Co3SSe2 (P4/nmm)

This crystal was derived from Fe3SSe2 (P4/nmm; itself made from FeSe by substitution) by replacing Fe by Co.

How was it computed?
Structure relaxed by rev-vdW-DF2 in the program VASP. Also run on that structure: all-electron LDA (FLEUR).

Computing times, on virtual CPUs of a shared server
Method | k-points | One run
rev-vdW-DF2 (VASP) | 8×8×2 | not given
LDA (FLEUR) | 8×8×2 | 34 min on 8 CPUs
One run is the wall time to compute the 12-atom cell from scratch, at fixed geometry with those k-points, plus any analysis of its bands, orbitals and charges, which differs between methods.

The density of states is a broadened average over interpolated bands, and can be 20% or more from the value at the Fermi level itself. The orbitals' densities at the program's own Fermi level add up to more than the rev-vdW-DF2 density of states. Two such values in three are over 10% too low, and some by half. The formation energy's elemental references include the S8 molecule. The spins were started parallel, and another order may lie lower.

Where are the atoms?
The crystal is tetragonal (P4/nmm). Its primitive cell in fractional coordinates:
a, b, c = 3.605, 3.605, 15.496 Å; α, β, γ = 90°, 90°, 90°
S 0.5 0 0.4229
S 0 0.5 0.5771
Co 0.5 0.5 0.654
Co 0 0 0.654
Co 0.5 0.5 0
Co 0 0 0
Co 0.5 0.5 0.346
Co 0 0 0.346
Se 0.5 0 0.7482
Se 0 0.5 0.9066
Se 0.5 0 0.0934
Se 0 0.5 0.2518

What does the calculation predict?
Method | Formation energy (eV/atom) | Spin moment per atom (μB) | Volume per atom (Å³) | Density of states within 0.4 eV of E_F (states/eV per atom)
rev-vdW-DF2 | −0.349 | 0.13 | 16.78 | 0.97
LDA | n/a | 0.00 | n/a | 1.00

It has no band gap in rev-vdW-DF2, and the states at the Fermi level are mainly Co d.